Relaxed structures: Al4N2AsSb

In Al4N2AsSb, a fraction x of the Al atoms was replaced by Ga. Every composition used one cell of 8 atoms with 4 of these sites, and the atoms and the lattice relaxed.

Al4N2AsSb (Pmm2), relaxed in r2SCAN (our DFT code):
{"group": "Pmm2", "cell": {"a": 3.173, "b": 7.56, "c": 5.536}, "sites": [["Al", "1a", 0, 0, 0.4095], ["Al", "1b", 0, 0.5, 0.3143], ["Al", "2h", 0.5, 0.2642, 0.671], ["As", "1d", 0.5, 0.5, 0.9751], ["N", "2g", 0, 0.2833, 0.4901], ["Sb", "1c", 0.5, 0, 0.9789]]}

Al4N2AsSb (Pmm2), relaxed in PBEsol (our DFT code):
{"group": "Pmm2", "cell": {"a": 3.154, "b": 7.579, "c": 5.54}, "sites": [["Al", "1a", 0, 0, 0.4128], ["Al", "1b", 0, 0.5, 0.3166], ["Al", "2h", 0.5, 0.2652, 0.6717], ["As", "1d", 0.5, 0.5, 0.9744], ["N", "2g", 0, 0.2816, 0.4874], ["Sb", "1c", 0.5, 0, 0.9779]]}

Al4N2AsSb (Pmm2), relaxed in mBEEF (VASP):
{"group": "Pmm2", "cell": {"a": 3.141, "b": 7.64, "c": 5.517}, "sites": [["Al", "1a", 0, 0, 0.4168], ["Al", "1b", 0, 0.5, 0.3154], ["Al", "2h", 0.5, 0.2678, 0.6712], ["As", "1d", 0.5, 0.5, 0.975], ["N", "2g", 0, 0.2874, 0.4901], ["Sb", "1c", 0.5, 0, 0.9702]]}

Al4N2AsSb (Pmm2), relaxed in HISS (our DFT code):
{"group": "Pmm2", "cell": {"a": 3.18, "b": 7.483, "c": 5.475}, "sites": [["Al", "1a", 0, 0, 0.4009], ["Al", "1b", 0, 0.5, 0.3179], ["Al", "2h", 0.5, 0.2604, 0.6712], ["As", "1d", 0.5, 0.5, 0.9739], ["N", "2g", 0, 0.2803, 0.4909], ["Sb", "1c", 0.5, 0, 0.9831]]}

Al4N2AsSb (Pmm2), relaxed in HSE06 (our DFT code):
{"group": "Pmm2", "cell": {"a": 3.184, "b": 7.54, "c": 5.5}, "sites": [["Al", "1a", 0, 0, 0.4024], ["Al", "1b", 0, 0.5, 0.3198], ["Al", "2h", 0.5, 0.2606, 0.6713], ["As", "1d", 0.5, 0.5, 0.9735], ["N", "2g", 0, 0.2802, 0.4899], ["Sb", "1c", 0.5, 0, 0.9819]]}

Al4N2AsSb (Pmm2), relaxed in LDA (CP2K):
{"group": "Pmm2", "cell": {"a": 3.131, "b": 7.513, "c": 5.487}, "sites": [["Al", "1a", 0, 0, 0.4096], ["Al", "1b", 0, 0.5, 0.3167], ["Al", "2h", 0.5, 0.2651, 0.6726], ["As", "1d", 0.5, 0.5, 0.9749], ["N", "2g", 0, 0.2817, 0.4886], ["Sb", "1c", 0.5, 0, 0.9764]]}

Al3GaN2AsSb (Pmm2), unstable to distortion according to a learned potential, relaxed in PBEsol (our DFT code):
{"group": "Pmm2", "cell": {"a": 3.154, "b": 8.222, "c": 5.47}, "sites": [["Al", "1b", 0, 0.5, 0.3309], ["Al", "2h", 0.5, 0.282, 0.6753], ["As", "1d", 0.5, 0.5, 0.9856], ["Ga", "1a", 0, 0, 0.3994], ["N", "2g", 0, 0.3057, 0.5034], ["Sb", "1c", 0.5, 0, 0.9266]]}

Al3GaN2AsSb (Pmm2), unstable to distortion according to a learned potential, relaxed in HSE06 (our DFT code):
{"group": "Pmm2", "cell": {"a": 3.12, "b": 8.32, "c": 5.594}, "sites": [["Al", "1b", 0, 0.5, 0.3353], ["Al", "2h", 0.5, 0.2879, 0.6765], ["As", "1d", 0.5, 0.5, 0.9914], ["Ga", "1a", 0, 0, 0.3922], ["N", "2g", 0, 0.3123, 0.5094], ["Sb", "1c", 0.5, 0, 0.9093]]}

Al2Ga2N2AsSb (Pmm2), unstable to distortion according to a learned potential, relaxed in PBEsol (our DFT code):
{"group": "Pmm2", "cell": {"a": 3.179, "b": 8.2, "c": 5.44}, "sites": [["Al", "2h", 0.5, 0.2784, 0.6755], ["As", "1d", 0.5, 0.5, 0.9818], ["Ga", "1a", 0, 0, 0.4015], ["Ga", "1b", 0, 0.5, 0.322], ["N", "2g", 0, 0.2977, 0.5036], ["Sb", "1c", 0.5, 0, 0.9366]]}

Al2Ga2N2AsSb (Pmm2), unstable to distortion according to a learned potential, relaxed in mBEEF (VASP):
{"group": "Pmm2", "cell": {"a": 3.161, "b": 8.403, "c": 5.448}, "sites": [["Al", "2h", 0.5, 0.2823, 0.6759], ["As", "1d", 0.5, 0.5, 0.984], ["Ga", "1a", 0, 0, 0.3973], ["Ga", "1b", 0, 0.5, 0.3313], ["N", "2g", 0, 0.3051, 0.5103], ["Sb", "1c", 0.5, 0, 0.915]]}

Al2Ga2N2AsSb (Pmm2), unstable to distortion according to a learned potential, relaxed in HISS (our DFT code):
{"group": "Pmm2", "cell": {"a": 3.128, "b": 8.342, "c": 5.552}, "sites": [["Al", "2h", 0.5, 0.2854, 0.6762], ["As", "1d", 0.5, 0.5, 0.9887], ["Ga", "1a", 0, 0, 0.392], ["Ga", "1b", 0, 0.5, 0.329], ["N", "2g", 0, 0.3084, 0.5128], ["Sb", "1c", 0.5, 0, 0.9123]]}

Al2Ga2N2AsSb (Pmm2), unstable to distortion according to a learned potential, relaxed in HSE06 (our DFT code):
{"group": "Pmm2", "cell": {"a": 3.138, "b": 8.349, "c": 5.584}, "sites": [["Al", "2h", 0.5, 0.2841, 0.6763], ["As", "1d", 0.5, 0.5, 0.9865], ["Ga", "1a", 0, 0, 0.395], ["Ga", "1b", 0, 0.5, 0.3288], ["N", "2g", 0, 0.306, 0.5108], ["Sb", "1c", 0.5, 0, 0.9155]]}

Al2Ga2N2AsSb (Pmm2), unstable to distortion according to a learned potential, relaxed in LDA (CP2K):
{"group": "Pmm2", "cell": {"a": 3.158, "b": 8.115, "c": 5.401}, "sites": [["Al", "2h", 0.5, 0.2774, 0.6765], ["As", "1d", 0.5, 0.5, 0.9812], ["Ga", "1a", 0, 0, 0.397], ["Ga", "1b", 0, 0.5, 0.3214], ["N", "2g", 0, 0.2966, 0.5052], ["Sb", "1c", 0.5, 0, 0.937]]}

AlGa3N2AsSb (Pmm2), relaxed in PBEsol (our DFT code):
{"group": "Pmm2", "cell": {"a": 3.493, "b": 7.386, "c": 5.312}, "sites": [["Al", "1a", 0, 0, 0.3783], ["As", "1d", 0.5, 0.5, 0.9889], ["Ga", "1b", 0, 0.5, 0.2918], ["Ga", "2h", 0.5, 0.2646, 0.6837], ["N", "2g", 0, 0.2567, 0.4896], ["Sb", "1c", 0.5, 0, 0.9943]]}

AlGa3N2AsSb (Pmm2), relaxed in HSE06 (our DFT code):
{"group": "Pmm2", "cell": {"a": 3.61, "b": 7.324, "c": 5.233}, "sites": [["Al", "1a", 0, 0, 0.3573], ["As", "1d", 0.5, 0.5, 0.9935], ["Ga", "1b", 0, 0.5, 0.291], ["Ga", "2h", 0.5, 0.2612, 0.6852], ["N", "2g", 0, 0.2539, 0.493], ["Sb", "1c", 0.5, 0, 0.0017]]}

Ga4N2AsSb (Pmm2), unstable to distortion according to a learned potential, relaxed in r2SCAN (our DFT code):
{"group": "Pmm2", "cell": {"a": 3.224, "b": 8.165, "c": 5.5}, "sites": [["As", "1d", 0.5, 0.5, 0.9863], ["Ga", "1a", 0, 0, 0.3923], ["Ga", "1b", 0, 0.5, 0.3218], ["Ga", "2h", 0.5, 0.2783, 0.6853], ["N", "2g", 0, 0.2953, 0.496], ["Sb", "1c", 0.5, 0, 0.9371]]}

Ga4N2AsSb (Pmm2), unstable to distortion according to a learned potential, relaxed in PBEsol (our DFT code):
{"group": "Pmm2", "cell": {"a": 3.208, "b": 8.122, "c": 5.482}, "sites": [["As", "1d", 0.5, 0.5, 0.983], ["Ga", "1a", 0, 0, 0.3986], ["Ga", "1b", 0, 0.5, 0.3216], ["Ga", "2h", 0.5, 0.276, 0.6848], ["N", "2g", 0, 0.2923, 0.4923], ["Sb", "1c", 0.5, 0, 0.9424]]}

Ga4N2AsSb (Pmm2), unstable to distortion according to a learned potential, relaxed in HSE06 (our DFT code):
{"group": "Pmm2", "cell": {"a": 3.176, "b": 8.309, "c": 5.61}, "sites": [["As", "1d", 0.5, 0.5, 0.9871], ["Ga", "1a", 0, 0, 0.3958], ["Ga", "1b", 0, 0.5, 0.3291], ["Ga", "2h", 0.5, 0.2816, 0.6841], ["N", "2g", 0, 0.3013, 0.4991], ["Sb", "1c", 0.5, 0, 0.9216]]}
